Relaxed structures: HfZrSSe3

In HfZrSSe3, one Se atom in 12 (site 1 of 3) was replaced by As, Te or Bi. All runs used one cell of 24 atoms, in which the atoms and the lattice relaxed.

As substituting for Se (site 1 of 3) in HfZrSSe3 (P3m1), 1 in 12, spin-polarized, relaxed in PBE+D3(BJ) (GPAW):
{"group": "P3m1", "cell": {"a": 7.378, "c": 11.836}, "sites": [["As", "1a", 0, 0, 0.8594], ["Hf", "1b", "1/3", "2/3", 0.9973], ["Hf", "3d", 0.3295, 0.1648, 0.9967], ["S", "1c", "2/3", "1/3", 0.6271], ["S", "3d", 0.1654, 0.3308, 0.6284], ["Se", "1a", 0, 0, 0.3701], ["Se", "1c", "2/3", "1/3", 0.1318], ["Se", "3d", 0.001, 0.5005, 0.8625], ["Se", "3d", 0.0017, 0.5008, 0.371], ["Se", "3d", 0.1673, 0.3346, 0.1336], ["Zr", "1b", "1/3", "2/3", 0.5114], ["Zr", "3d", 0.3333, 0.1667, 0.5087]]}

Te substituting for Se (site 1 of 3) in HfZrSSe3 (P3m1), 1 in 12, relaxed in PBE+D3(BJ) (GPAW):
{"group": "P3m1", "cell": {"a": 7.416, "c": 12.061}, "sites": [["Hf", "1b", "1/3", "2/3", 0.0004], ["Hf", "3d", 0.337, 0.1685, 0.003], ["S", "1c", "2/3", "1/3", 0.623], ["S", "3d", 0.1667, 0.3334, 0.6223], ["Se", "1a", 0, 0, 0.3715], ["Se", "1c", "2/3", "1/3", 0.1349], ["Se", "3d", 0.0003, 0.5002, 0.371], ["Se", "3d", 0.0005, 0.5003, 0.8693], ["Se", "3d", 0.1661, 0.3322, 0.1331], ["Te", "1a", 0, 0, 0.8476], ["Zr", "1b", "1/3", "2/3", 0.5076], ["Zr", "3d", 0.334, 0.167, 0.5063]]}

Bi substituting for Se (site 1 of 3) in HfZrSSe3 (P3m1), 1 in 12, spin-polarized, relaxed in PBE+D3(BJ) (GPAW):
{"group": "P3m1", "cell": {"a": 7.349, "c": 12.196}, "sites": [["Bi", "1a", 0, 0, 0.8329], ["Hf", "1b", "1/3", "2/3", 0.0002], ["Hf", "3d", 0.3376, 0.1688, 0.0079], ["S", "1c", "2/3", "1/3", 0.6215], ["S", "3d", 0.1649, 0.3298, 0.6223], ["Se", "1a", 0, 0, 0.3698], ["Se", "1c", "2/3", "1/3", 0.1389], ["Se", "3d", 0.0032, 0.5016, 0.3705], ["Se", "3d", 0.1676, 0.3352, 0.1351], ["Se", "3d", 0.5006, 0.0012, 0.8694], ["Zr", "1b", "1/3", "2/3", 0.5102], ["Zr", "3d", 0.3347, 0.1674, 0.5036]]}
